Relaxed structures: Ge2As2Te5

A uniaxial stress strained Ge2As2Te5 along [11-20]. Positive strain is tensile. Indices refer to the conventional cell of the ordered crystal (P-3m1). The atoms and the rest of the lattice relaxed, so that the only stress is the imposed one.

Ge2As2Te5 (P-3m1), relaxed in LDA (GPAW):
{"group": "P-3m1", "cell": {"a": 4.064, "c": 16.173}, "sites": [["As", "2c", 0, 0, 0.1769], ["Ge", "2d", "1/3", "2/3", 0.607], ["Te", "1b", 0, 0, 0.5], ["Te", "2d", "1/3", "2/3", 0.2884], ["Te", "2d", "1/3", "2/3", 0.9183]]}

Ge2As2Te5 (P-3m1), +1% uniaxial strain along [11-20], relaxed in rev-vdW-DF2 (VASP):
{"group": "C2/m", "cell": {"a": 7.175, "b": 4.192, "c": 16.573, "beta": 90.32}, "sites": [["As", "4i", 0.0001, 0, 0.8226], ["Ge", "4i", 0.1667, 0.5, 0.6069], ["Te", "2c", 0, 0, 0.5], ["Te", "4i", 0.1664, 0.5, 0.2888], ["Te", "4i", 0.1671, 0.5, 0.9162]]}

Ge2As2Te5 (P-3m1), +1% uniaxial strain along [11-20], relaxed in LDA (GPAW):
{"group": "C2/m", "cell": {"a": 7.027, "b": 4.105, "c": 16.104, "beta": 90.32}, "sites": [["As", "4i", 0.0003, 0, 0.8235], ["Ge", "4i", 0.1667, 0.5, 0.6071], ["Te", "2c", 0, 0, 0.5], ["Te", "4i", 0.1664, 0.5, 0.2881], ["Te", "4i", 0.1671, 0.5, 0.9187]]}

Ge2As2Te5 (P-3m1), +2% uniaxial strain along [11-20], relaxed in rev-vdW-DF2 (VASP):
{"group": "C2/m", "cell": {"a": 7.162, "b": 4.233, "c": 16.497, "beta": 90.65}, "sites": [["As", "4i", 0.0004, 0, 0.8231], ["Ge", "4i", 0.1668, 0.5, 0.6071], ["Te", "2c", 0, 0, 0.5], ["Te", "4i", 0.1662, 0.5, 0.2884], ["Te", "4i", 0.1676, 0.5, 0.9168]]}

Ge2As2Te5 (P-3m1), +2% uniaxial strain along [11-20], relaxed in LDA (GPAW):
{"group": "C2/m", "cell": {"a": 7.013, "b": 4.146, "c": 16.037, "beta": 90.64}, "sites": [["As", "4i", 0.0007, 0, 0.8239], ["Ge", "4i", 0.1669, 0.5, 0.6072], ["Te", "2c", 0, 0, 0.5], ["Te", "4i", 0.1662, 0.5, 0.2879], ["Te", "4i", 0.1677, 0.5, 0.9191]]}

Ge2As2Te5 (P-3m1), +3% uniaxial strain along [11-20], relaxed in rev-vdW-DF2 (VASP):
{"group": "C2/m", "cell": {"a": 7.149, "b": 4.275, "c": 16.432, "beta": 90.97}, "sites": [["As", "4i", 0.001, 0, 0.8236], ["Ge", "4i", 0.1669, 0.5, 0.6072], ["Te", "2c", 0, 0, 0.5], ["Te", "4i", 0.1658, 0.5, 0.2881], ["Te", "4i", 0.1683, 0.5, 0.9172]]}

Ge2As2Te5 (P-3m1), +3% uniaxial strain along [11-20], relaxed in LDA (GPAW):
{"group": "C2/m", "cell": {"a": 7.0, "b": 4.187, "c": 15.971, "beta": 90.96}, "sites": [["As", "4i", 0.0013, 0, 0.8243], ["Ge", "4i", 0.1671, 0.5, 0.6074], ["Te", "2c", 0, 0, 0.5], ["Te", "4i", 0.1659, 0.5, 0.2876], ["Te", "4i", 0.1682, 0.5, 0.9195]]}

Ge2As2Te5 (P-3m1), +3% uniaxial strain along [11-20], other dimensions held, relaxed in rev-vdW-DF2 (VASP):
{"group": "C2/m", "cell": {"a": 7.188, "b": 4.275, "c": 16.649, "beta": 90.0}, "sites": [["As", "4i", 0.0062, 0, 0.8211], ["Ge", "4i", 0.1647, 0.5, 0.3936], ["Te", "2c", 0, 0, 0.5], ["Te", "4i", 0.1599, 0.5, 0.0865], ["Te", "4i", 0.1694, 0.5, 0.7103]]}

Ge2As2Te5 (P-3m1), +3% uniaxial strain along [11-20], other dimensions held, relaxed in LDA (GPAW):
{"group": "C2/m", "cell": {"a": 7.04, "b": 4.187, "c": 16.173, "beta": 90.0}, "sites": [["As", "4i", 0.005, 0, 0.8224], ["Ge", "4i", 0.1652, 0.5, 0.3932], ["Te", "2c", 0, 0, 0.5], ["Te", "4i", 0.161, 0.5, 0.0836], ["Te", "4i", 0.1688, 0.5, 0.7111]]}
